Relaxed structures: Nb2O5

In Nb2O5, one O atom in 20 (site 3 of 3) was replaced by H or N. All runs used one cell of 28 atoms, in which the atoms and the lattice relaxed.

H substituting for O (site 3 of 3) in Nb2O5 (Pbam), 1 in 20, relaxed in PBEsol (VASP):
{"group": "C2/m", "cell": {"a": 11.404, "b": 7.094, "c": 11.874, "beta": 90.03}, "sites": [["H", "2d", 0, 0.5, 0.5], ["Nb", "4i", 0.0794, 0, 0.6401], ["Nb", "4i", 0.085, 0.5, 0.6475], ["Nb", "4i", 0.1676, 0, 0.1387], ["Nb", "4i", 0.171, 0.5, 0.1428], ["O", "2c", 0, 0, 0.5], ["O", "4i", 0.0448, 0, 0.2657], ["O", "4i", 0.0481, 0.5, 0.2721], ["O", "4i", 0.2034, 0.5, 0.7686], ["O", "4i", 0.2057, 0, 0.7597], ["O", "4i", 0.2454, 0, 0.9967], ["O", "8j", 0.1125, 0.2517, 0.1137], ["O", "8j", 0.1306, 0.2547, 0.6046]]}

N substituting for O (site 3 of 3) in Nb2O5 (Pbam), 1 in 20, spin-polarized, relaxed in PBEsol (VASP):
{"group": "C2/m", "cell": {"a": 11.592, "b": 7.21, "c": 12.187, "beta": 90.82}, "sites": [["N", "2d", 0, 0.5, 0.5], ["Nb", "4i", 0.0579, 0, 0.6474], ["Nb", "4i", 0.0589, 0.5, 0.6512], ["Nb", "4i", 0.1867, 0, 0.1421], ["Nb", "4i", 0.1889, 0.5, 0.1464], ["O", "2c", 0, 0, 0.5], ["O", "4i", 0.0691, 0, 0.2698], ["O", "4i", 0.0714, 0.5, 0.2679], ["O", "4i", 0.1817, 0, 0.7682], ["O", "4i", 0.1842, 0.5, 0.775], ["O", "4i", 0.2464, 0, 0.9974], ["O", "8j", 0.1092, 0.2513, 0.6257], ["O", "8j", 0.1347, 0.2512, 0.1229]]}
